Computed properties of HfTi4C5 (I4/m)

The starting structure is that of TiC (Fm-3m), with 1/5 of the Ti replaced by Hf in one ordered arrangement.

Method
Our DFT code relaxed the cell in r2SCAN, with our DFT code's soft PAW datasets, plane waves to 500 eV, Gaussian smearing of 0.1 eV. A copy was also relaxed with PBEsol (our DFT code) and the machine-learned potential MACE-MPA-0.

Computing times, on virtual CPUs of a shared AMD EPYC server
Method | k-points | One run
r2SCAN (our DFT code) | 8×8×8 | 54 s on 1 CPU
r2SCAN (VASP) | 8×8×8 | not given
PBEsol (our DFT code) | 8×8×8 | 38 s on 1 CPU
r2SCAN-L (VASP) | 8×8×8 | not given
r2SCAN+D3(BJ)+SOC (our DFT code) | 8×8×8 | 51 s on 2 CPUs
HSE06 (our DFT code) | 8×8×8 | 36 s on 8 CPUs
MACE-MPA-0 | n/a | under 1 s on 1 CPU
One run is the wall time to compute the 10-atom cell from scratch, at fixed geometry with those k-points, plus any analysis of its bands, orbitals and charges, which differs between methods.

The formation energy's elemental references include diamond-cubic C. The density of states is a broadened average over interpolated bands, and can be 20% or more from the value at the Fermi level itself.

Structure
The crystal is tetragonal (I4/m). Its primitive cell in POSCAR format:
HfTi4C5
1.0
-3.4753 3.4753 2.2032
3.4753 -3.4753 2.2032
3.4753 3.4753 -2.2032
C Ti Hf
5 4 1
Direct
0.6014 0.1937 0.7951
0.1937 0.3986 0.5923
0.8063 0.6014 0.4077
0.3986 0.8063 0.2049
0 0 0
0.6982 0.9006 0.5987
0.3018 0.0994 0.4013
0.9006 0.3018 0.2024
0.0994 0.6982 0.7976
0.5 0.5 0

Properties
Property | r2SCAN | PBEsol | MACE-MPA-0
Formation energy (eV/atom) | −1.028 | −0.906 | −0.872
Volume per atom (Å³) | 10.64 | 10.40 | 10.73
Bulk modulus (GPa) | n/a | 260 | 252
Density of states at E_F (states/eV per atom) | 0.13 | 0.15 | n/a
Shear modulus (GPa) | n/a | 185 | 191
Debye temperature from elasticity (K) | n/a | 782 | 798
Highest phonon at Γ (cm⁻¹) | n/a | 695 | 666

It has no band gap in r2SCAN, and the states at the Fermi level are mainly C p and Ti d. It has none in HSE06 either.

Stability
At 0 K, PBEsol finds no imaginary vibration at the zone centre.